Pb2SbVO6 (Amm2)

The starting structure is that of PbZrO3 (Amm2), with Zr replaced by equal parts of Sb and V in one ordered arrangement.

Method
We optimised the atoms and lattice with plane-wave PBE in our DFT code, keeping the symmetry. We then ran r2SCAN (our DFT code) and LDA (VASP) on the result. For comparison we relaxed it with the machine-learned potential PET-MAD-S 1.6.

Computing times, on virtual CPUs of a shared Intel Xeon (Granite Rapids) server
Method | k-points | One run
PBE (our DFT code) | 4×6×6 | 81 s on 1 CPU
LDA (VASP) | 4×6×6 | not given
r2SCAN (our DFT code) | 4×6×6 | 96 s on 1 CPU
PET-MAD-S 1.6 | n/a | under 1 s on 1 CPU
One run is the wall time to compute the 10-atom cell from scratch, at fixed geometry with those k-points, plus any analysis of its bands, orbitals and charges, which differs between methods.

A machine-learned potential finds that this structure, once disturbed, distorts and gains at least 9 meV per atom. Spin-orbit coupling is left out of the properties listed below, though the crystal holds Pb.

Structure
The crystal is orthorhombic (Amm2). Its primitive cell in extended XYZ format, in Å:
10
Lattice="0 0 7.6566 1.3214 -4.9473 0 5.1207 -0.0004 0" pbc="T T T"
O 3.041 -0.583 0
O 1.347 -2.788 0
O 3.698 -2.84 6.146
O 3.14 -0.507 3.828
O 1.3 -2.902 3.828
O 3.698 -2.84 1.511
V 2.967 -2.279 0
Sb 3.222 -2.475 3.828
Pb 5.588 -4.291 5.728
Pb 5.588 -4.291 1.928

Stability
At 0 K, PBE finds it unstable, with imaginary vibration at the zone centre (down to 79i cm⁻¹).

Properties
Band gap (eV): PBE gives 1.48, r2SCAN gives 1.68, LDA gives 1.35
Formation energy (eV/atom): PBE gives −1.602
Volume per atom (Å³): PBE gives 19.40, PET-MAD-S 1.6 gives 17.28
Highest phonon at Γ (cm⁻¹): PBE gives 818, PET-MAD-S 1.6 gives 828

In PBE the gap is indirect. In VASP, PBE gives a band gap of 1.33 eV.